Relaxed structures: ZrSSe

A second layer was laid on a sheet of ZrSSe, in different stackings. The atoms and the in-plane lattice relaxed, and the threefold axis kept the layers from sliding.

A sheet of ZrSSe, relaxed in PBE+D3(BJ) (GPAW):
3
Lattice="3.696 0 0 -1.848 3.2008 0 0 0 16.0565" pbc="T T F"
Se 0 0 6.504
Zr 1.848 1.067 8.151
S 0 2.134 9.551

A sheet of ZrSSe, two layers, parallel, Se over Se, relaxed in PBE+D3(BJ) (GPAW):
6
Lattice="3.6886 0 0 -1.8443 3.1944 0 0 0 22.0997" pbc="T T F"
Se 1.844 1.065 6.572
Zr 0 2.13 8.22
S 0 0 9.623
Se 1.844 1.065 12.479
Zr 0 2.13 14.124
S 0 0 15.529

A sheet of ZrSSe, two layers, parallel, Se over Zr, relaxed in PBE+D3(BJ) (GPAW):
6
Lattice="3.6924 0 0 -1.8462 3.1977 0 0 0 22.0997" pbc="T T F"
Se 1.846 1.066 6.495
Zr 0 2.132 8.142
S 0 0 9.54
Se 0 2.132 12.559
Zr 0 0 14.204
S 1.846 1.066 15.606

A sheet of ZrSSe, two layers, turned 180°, Se over S, relaxed in PBE+D3(BJ) (GPAW):
6
Lattice="3.6905 0 0 -1.8453 3.1961 0 0 0 22.7997" pbc="T T F"
Se 1.845 1.065 6.646
Zr 0 2.131 8.295
S 0 0 9.694
Se 0 0 13.107
Zr 0 2.131 14.75
S 1.845 1.065 16.154

A sheet of ZrSSe, two layers, turned 180°, Se over Zr, relaxed in PBE+D3(BJ) (GPAW):
6
Lattice="3.6924 0 0 -1.8462 3.1977 0 0 0 22.0997" pbc="T T F"
Se 1.846 1.066 6.534
Zr 0 2.132 8.181
S 0 0 9.579
Se 0 2.132 12.521
Zr 1.846 1.066 14.164
S 0 0 15.568
